Crystal record: Ni3Pb2O2 (R-3m)

Ni3Pb2O2 was derived from Ni3Pb2S2 (R-3m) by replacing S by O.

We optimised the atoms and lattice with plane-wave PBEsol in VASP, keeping the symmetry. For comparison we relaxed it with the machine-learned potential PET-OMAD-S.

Computing times, on virtual CPUs of a shared Intel Xeon server
Method | k-points | One run
PBEsol (VASP) | 8×8×8 | 2 min on 1 CPU
PET-OMAD-S | n/a | under 1 s on 1 CPU
One run is the wall time to compute the 7-atom cell from scratch, at fixed geometry with those k-points, plus any analysis of its bands, orbitals and charges, which differs between methods.

A machine-learned potential finds that this structure, once disturbed, distorts and gains at least 52 meV per atom. The properties listed below are for a state with no moment on Ni. The density of states is a broadened average over interpolated bands, and can be 20% or more from the value at the Fermi level itself.

The crystal is trigonal (R-3m). Its primitive cell in fractional coordinates:
a, b, c = 5.309, 5.309, 5.309 Å; α, β, γ = 61.62°, 61.62°, 61.62°
O 0.7534 0.7534 0.7534
O 0.2466 0.2466 0.2466
Ni 0 0 0.5
Ni 0.5 0 0
Ni 0 0.5 0
Pb 0.5 0.5 0.5
Pb 0 0 0

Property | Method and value
Formation energy (eV/atom) | PBEsol gives −0.440
Volume per atom (Å³) | PBEsol gives 15.66, PET-OMAD-S gives 15.54
Bulk modulus (GPa) | PET-OMAD-S gives 67
Density of states at E_F (states/eV per atom) | PBEsol gives 0.43
Shear modulus (GPa) | PET-OMAD-S gives 35
Debye temperature from elasticity (K) | PET-OMAD-S gives 257
Highest phonon at Γ (cm⁻¹) | PET-OMAD-S gives 517

It has no band gap in PBEsol, and the states at the Fermi level are mainly Ni d.

At 0 K, PBEsol in the program GPAW finds it unstable, with imaginary vibration at the zone centre (down to 46i cm⁻¹).